Crystal record: Sr2BiI (R-3m)

The starting structure is a calculated one, made by putting other elements into a structure from the Materials Project or the Crystallography Open Database and relaxing it with the learned potential PET-OMat.

Structure relaxed by r2SCAN in the program VASP. Also run on that structure: G0W0@HSE06 (VASP). Relaxed separately: PBEsol (VASP).

Computing times, on virtual CPUs of a shared AMD EPYC server
Method | k-points | One run
r2SCAN (VASP) | 7×7×7 | not given
r2SCAN (GPAW) | 7×7×7 | 7.8 min on 4 CPUs
PBEsol (VASP) | 7×7×7 | not given
MN12-L (VASP) | 7×7×7 | not given
TASK (GPAW) | 7×7×7 | 7.2 min on 2 CPUs
HSE06 (VASP) | 3×3×3 | not given
CAM-B3LYP (VASP) | 3×3×3 | not given
G0W0@HSE06 (VASP) | 4×4×4 | not given
evGW0@PBEsol (VASP) | 4×4×4 | not given
One run is the wall time to compute the 4-atom cell from scratch, at fixed geometry with those k-points, plus any analysis of its bands, orbitals and charges, which differs between methods. Semilocal runs correct the energies, forces and stresses of HSE06 (VASP) and CAM-B3LYP (VASP) for a coarse k-mesh, and a single run's time leaves them out.

The G0W0@HSE06 gap is rough, as its basis and k-mesh aren't fully converged. Spin-orbit coupling is left out of the properties listed below, though the crystal holds Bi and I. The formation energy's elemental references include the I2 molecule.

data_Sr2BiI
_symmetry_space_group_name_H-M 'R-3m'
_symmetry_Int_Tables_number 166
_cell_length_a 4.919
_cell_length_b 4.919
_cell_length_c 23.692
_cell_angle_alpha 90
_cell_angle_beta 90
_cell_angle_gamma 120
loop_
_atom_site_label
_atom_site_fract_x
_atom_site_fract_y
_atom_site_fract_z
Sr1 0 0 0.2621
I1 0 0 0.5
Bi1 0 0 0

At 0 K, PBEsol finds no imaginary vibration at the zone centre.

Band gap (eV): r2SCAN gives 1.39, G0W0@HSE06 gives 2.00, PBEsol gives 0.91
Formation energy (eV/atom): r2SCAN gives −1.537, PBEsol gives −1.326
Volume per atom (Å³): r2SCAN gives 41.37, PBEsol gives 39.46
Bulk modulus (GPa): r2SCAN gives 23, PBEsol gives 23

In r2SCAN the gap is indirect; the valence edge is mainly Bi p; the conduction edge is mainly Sr d. The self-consistent evGW0@PBEsol in the program VASP gives a band gap of 1.85 eV. CAM-B3LYP typically makes a semiconductor's gap 2.5 eV too wide. The hybrid CAM-B3LYP in the program VASP disagrees on the band gap, giving 4.11 eV.